Relaxed structures: RuSe2

In RuSe2, one Ru atom in 12 was replaced by Nb or Ta. All runs used one cell of 36 atoms, in which the atoms and the lattice relaxed.

RuSe2 (C2/m), relaxed in r2SCAN+D3(BJ):
{"group": "C2/m", "cell": {"a": 12.613, "b": 3.584, "c": 5.748, "beta": 111.16}, "sites": [["Ru", "4i", 0.2476, 0, 0.3005], ["Se", "4i", 0.1098, 0.5, 0.2979], ["Se", "4i", 0.1461, 0, 0.825]]}

RuSe2 (C2/m), relaxed in HSE06+D3(BJ):
{"group": "C2/m", "cell": {"a": 12.096, "b": 3.551, "c": 5.639, "beta": 113.24}, "sites": [["Ru", "4i", 0.2458, 0, 0.3004], ["Se", "4i", 0.1016, 0.5, 0.2866], ["Se", "4i", 0.1421, 0, 0.8135]]}

Nb substituting for Ru in RuSe2 (C2/m), 1 in 12, relaxed in r2SCAN+D3(BJ):
36
Lattice="4.5886 5.3576 4.9439 -4.5886 5.3576 -4.9439 -7.9757 5.3576 6.1498" pbc="T T T"
Ru -2.608 3.53 -1.323
Ru -2.608 7.185 -1.323
Se -7.138 7.14 -0.91
Ru -8.877 8.922 -0.794
Se -4.157 8.957 -0.572
Se -4.107 5.358 -0.544
Se -2.147 3.572 1.163
Se -2.147 7.143 1.163
Se -2.146 10.715 1.154
Se 0.744 1.849 1.531
Se 0.902 5.358 1.494
Se 0.744 8.866 1.531
Se -8.332 8.929 1.731
Ru -3.677 5.358 1.968
Ru -3.685 8.938 1.966
Se -5.406 7.145 2.076
Se -5.416 10.715 2.12
Nb -10.06 10.715 2.621
Ru 2.02 5.358 3.559
Se -2.55 8.933 4.034
Se -2.567 5.358 4.051
Ru -4.289 7.151 4.15
Ru -4.283 10.715 4.194
Se 0.431 7.116 4.372
Se -8.835 7.156 4.667
Se -8.793 10.715 4.696
Se -8.835 14.275 4.667
Se -5.872 5.358 4.896
Se -5.819 8.918 4.994
Se -5.819 12.512 4.994
Se -3.744 7.143 6.675
Se -3.839 10.715 6.735
Ru 0.904 7.135 6.91
Se -0.817 8.927 7.02
Ru -5.367 8.887 7.517
Ru -5.367 12.543 7.517

Nb substituting for Ru in RuSe2 (C2/m), 1 in 12, relaxed in rVV10:
36
Lattice="4.591 5.4687 5.0073 -4.591 5.4687 -5.0073 -8.0628 5.4687 6.3056" pbc="T T T"
Ru -2.615 3.606 -1.334
Ru -2.615 7.332 -1.334
Se -7.161 7.288 -0.876
Ru -8.931 9.108 -0.757
Se -4.199 9.137 -0.573
Se -4.151 5.469 -0.543
Se -2.148 3.647 1.206
Se -2.148 7.29 1.206
Se -2.152 10.937 1.198
Se 0.722 1.877 1.54
Se 0.879 5.469 1.507
Se 0.722 9.061 1.54
Se -8.382 9.123 1.823
Ru -3.712 5.469 2.023
Ru -3.722 9.122 2.02
Se -5.475 7.291 2.135
Se -5.484 10.937 2.176
Nb -10.144 10.937 2.731
Ru 2.015 5.469 3.612
Se -2.584 5.469 4.148
Se -2.57 9.118 4.132
Ru -4.34 7.298 4.25
Ru -4.335 10.937 4.294
Se 0.392 7.269 4.434
Se -8.898 7.305 4.811
Se -8.855 10.937 4.84
Se -8.898 14.57 4.811
Se -5.956 5.469 5.015
Se -5.902 9.101 5.105
Se -5.902 12.773 5.105
Se -3.791 7.283 6.83
Se -3.886 10.937 6.89
Ru 0.869 7.284 7.027
Se -0.884 9.115 7.142
Ru -5.445 9.067 7.682
Ru -5.445 12.807 7.682

Ta substituting for Ru in RuSe2 (C2/m), 1 in 12, relaxed in r2SCAN+D3(BJ):
36
Lattice="4.6064 5.36 4.9625 -4.6064 5.36 -4.9625 -7.9614 5.36 6.1325" pbc="T T T"
Ru -2.615 3.529 -1.331
Ru -2.615 7.19 -1.331
Se -7.146 7.143 -0.94
Ru -8.886 8.926 -0.819
Se -4.165 8.958 -0.581
Se -4.107 5.36 -0.547
Se -2.146 10.72 1.14
Se -2.142 3.573 1.151
Se -2.142 7.147 1.151
Se 0.757 1.837 1.533
Se 0.904 5.36 1.506
Se 0.757 8.883 1.533
Se -8.339 8.933 1.706
Ru -3.67 5.36 1.962
Ru -3.68 8.941 1.957
Se -5.399 7.147 2.071
Se -5.411 10.72 2.113
Ta -10.047 10.72 2.588
Ru 2.028 5.36 3.568
Se -2.558 5.36 4.043
Se -2.54 8.937 4.023
Ru -4.279 7.154 4.143
Ru -4.273 10.72 4.184
Se 0.441 7.121 4.382
Se -8.831 7.157 4.639
Se -8.831 14.283 4.639
Se -8.778 10.72 4.659
Se -5.861 5.36 4.895
Se -5.806 8.924 4.988
Se -5.806 12.516 4.988
Se -3.733 7.147 6.668
Se -3.821 10.72 6.726
Ru 0.926 7.139 6.92
Se -0.793 8.933 7.033
Ru -5.351 8.895 7.511
Ru -5.351 12.545 7.511

Ta substituting for Ru in RuSe2 (C2/m), 1 in 12, relaxed in rVV10:
36
Lattice="4.6042 5.4706 5.0206 -4.6042 5.4706 -5.0206 -8.0498 5.4706 6.2899" pbc="T T T"
Ru -2.62 3.604 -1.34
Ru -2.62 7.337 -1.34
Se -7.165 7.291 -0.899
Ru -8.936 9.111 -0.776
Se -4.205 9.139 -0.58
Se -4.149 5.471 -0.546
Se -2.143 3.648 1.196
Se -2.143 7.293 1.196
Se -2.153 10.941 1.188
Se 0.733 1.867 1.539
Se 0.879 5.471 1.517
Se 0.733 9.074 1.539
Se -8.387 9.125 1.804
Ru -3.705 5.471 2.018
Ru -3.718 9.124 2.013
Se -5.469 7.292 2.129
Se -5.479 10.941 2.17
Ta -10.13 10.941 2.702
Ru 2.021 5.471 3.619
Se -2.575 5.471 4.142
Se -2.561 9.121 4.122
Ru -4.332 7.3 4.245
Ru -4.325 10.941 4.285
Se 0.399 7.273 4.44
Se -8.892 7.306 4.787
Se -8.839 10.941 4.81
Se -8.892 14.576 4.787
Se -5.947 5.471 5.013
Se -5.891 9.106 5.099
Se -5.891 12.776 5.099
Se -3.782 7.286 6.825
Se -3.871 10.941 6.881
Ru 0.886 7.288 7.033
Se -0.864 9.119 7.15
Ru -5.432 9.075 7.675
Ru -5.432 12.807 7.675
